Relaxed structures: ZnIn5Ga4

Films of ZnIn5Ga4 were cut with (100) or (110) faces. Each has the bulk's composition, and bare surfaces. Indices refer to the conventional cell of the ordered crystal (C2/m). The in-plane lattice was held at the bulk's, and all atoms relaxed.

ZnIn5Ga4 (C2/m), relaxed in PBEsol:
{"group": "C2/m", "cell": {"a": 17.165, "b": 3.287, "c": 7.848, "beta": 101.24}, "sites": [["Ga", "4i", 0.067, 0.5, 0.8091], ["Ga", "4i", 0.1835, 0, 0.991], ["In", "2c", 0, 0, 0.5], ["In", "4i", 0.1179, 0.5, 0.262], ["In", "4i", 0.2056, 0.5, 0.6461], ["Zn", "2a", 0, 0, 0]]}

ZnIn5Ga4 (C2/m), relaxed in r2SCAN+D3(BJ)-ATM:
{"group": "C2/m", "cell": {"a": 17.353, "b": 3.296, "c": 7.8, "beta": 102.09}, "sites": [["Ga", "4i", 0.0671, 0.5, 0.8116], ["Ga", "4i", 0.1831, 0, 0.9908], ["In", "2c", 0, 0, 0.5], ["In", "4i", 0.118, 0.5, 0.2617], ["In", "4i", 0.2052, 0.5, 0.6495], ["Zn", "2a", 0, 0, 0]]}

The (100) surface of ZnIn5Ga4 (C2/m), 8.4 Å film, relaxed in r2SCAN (doubtful):
10
Lattice="3.3203 0 0 0 7.8277 0 0 0 19.9291" pbc="T T F"
In 0 6.344 6.581
Ga 1.66 1.001 7.169
In 0 3.424 7.72
Ga 0 7.742 9.145
Zn 1.66 1.673 9.965
In 1.66 5.587 9.965
Ga 0 3.432 10.784
In 0 7.75 12.21
Ga 1.66 2.345 12.76
In 0 4.83 13.348

The (100) surface of ZnIn5Ga4 (C2/m), 8.4 Å film, relaxed in PBEsol:
10
Lattice="3.2879 0 0 0 7.8484 0 0 0 19.9291" pbc="T T F"
In 0 6.138 6.729
Ga 1.644 0.899 6.993
In 0 3.274 7.823
Ga 0 7.791 9.08
Zn 1.644 1.678 9.965
In 1.644 5.602 9.965
Ga 0 3.413 10.849
In 0 0.081 12.106
Ga 1.644 2.456 12.936
In 0 5.065 13.2

The (100) surface of ZnIn5Ga4 (C2/m), 8.4 Å film, relaxed in r2SCAN+D3(BJ)-ATM:
10
Lattice="3.2963 0 0 0 7.8154 0 0 0 19.9291" pbc="T T F"
In 0 6.324 6.581
Ga 1.648 1.019 7.142
In 0 3.431 7.747
Ga 0 7.737 9.12
Zn 1.648 1.671 9.965
In 1.648 5.578 9.965
Ga 0 3.42 10.809
In 0 7.725 12.182
Ga 1.648 2.322 12.787
In 0 4.832 13.348
